Relaxed structures: Sr2GeSe4

In Sr2GeSe4, a fraction x of the Sr atoms was replaced by Pb. Every composition used one cell of 14 atoms with 4 of these sites, and the atoms and the lattice relaxed.

Sr2GeSe4 (Ama2), relaxed in r2SCAN (VASP):
{"group": "Ama2", "cell": {"a": 10.363, "b": 10.67, "c": 7.466}, "sites": [["Ge", "4b", 0.25, 0.2735, 0.9624], ["Se", "4b", 0.25, 0.0767, 0.8125], ["Se", "4b", 0.25, 0.4289, 0.7347], ["Se", "8c", 0.0624, 0.2801, 0.1428], ["Sr", "4a", 0, 0, 0.9995], ["Sr", "4b", 0.25, 0.1901, 0.4453]]}

Sr2GeSe4 (Ama2), relaxed in PBEsol (VASP):
{"group": "Ama2", "cell": {"a": 10.255, "b": 10.473, "c": 7.373}, "sites": [["Ge", "4b", 0.25, 0.2755, 0.9641], ["Se", "4b", 0.25, 0.0743, 0.8115], ["Se", "4b", 0.25, 0.4314, 0.729], ["Se", "8c", 0.0589, 0.2825, 0.1458], ["Sr", "4a", 0, 0, 0.9992], ["Sr", "4b", 0.25, 0.1921, 0.4446]]}

Sr3PbGe2Se8 (C2), relaxed in PBEsol (VASP):
{"group": "C2", "cell": {"a": 10.4, "b": 7.467, "c": 10.083, "beta": 90.58}, "sites": [["Ge", "4c", 0.2297, 0.4604, 0.7496], ["Pb", "2a", 0, 0.027, 0], ["Se", "4c", 0.067, 0.2357, 0.7475], ["Se", "4c", 0.0688, 0.8062, 0.2434], ["Se", "4c", 0.2175, 0.6398, 0.943], ["Se", "4c", 0.2208, 0.6425, 0.5567], ["Sr", "2b", 0, 0.9931, 0.5], ["Sr", "4c", 0.1971, 0.4453, 0.244]]}

SrPbGeSe4 (Ama2), relaxed in PBEsol (VASP):
{"group": "Ama2", "cell": {"a": 10.309, "b": 10.272, "c": 7.346}, "sites": [["Ge", "4b", 0.25, 0.2819, 0.9679], ["Pb", "4b", 0.25, 0.1951, 0.4309], ["Se", "4b", 0.25, 0.0808, 0.8083], ["Se", "4b", 0.25, 0.4466, 0.7395], ["Se", "8c", 0.0588, 0.2868, 0.1491], ["Sr", "4a", 0, 0, 0.9953]]}

SrPb3Ge2Se8 (C2), relaxed in PBEsol (VASP):
{"group": "C2", "cell": {"a": 10.224, "b": 7.419, "c": 10.126, "beta": 91.14}, "sites": [["Ge", "4c", 0.2228, 0.5353, 0.2501], ["Pb", "2b", 0, 0.9801, 0.5], ["Pb", "4c", 0.1971, 0.5672, 0.7471], ["Se", "4c", 0.0535, 0.7561, 0.2478], ["Se", "4c", 0.0754, 0.1959, 0.7436], ["Se", "4c", 0.2144, 0.3547, 0.4434], ["Se", "4c", 0.2149, 0.355, 0.0559], ["Sr", "2a", 0, 0.0113, 0]]}

Pb2GeSe4 (Ama2), relaxed in PBEsol (VASP):
{"group": "Ama2", "cell": {"a": 10.002, "b": 10.161, "c": 7.481}, "sites": [["Ge", "4b", 0.25, 0.2733, 0.9621], ["Pb", "4a", 0, 0, 0.0117], ["Pb", "4b", 0.25, 0.1996, 0.4348], ["Se", "4b", 0.25, 0.0706, 0.8007], ["Se", "4b", 0.25, 0.4462, 0.7472], ["Se", "8c", 0.0544, 0.284, 0.1418]]}
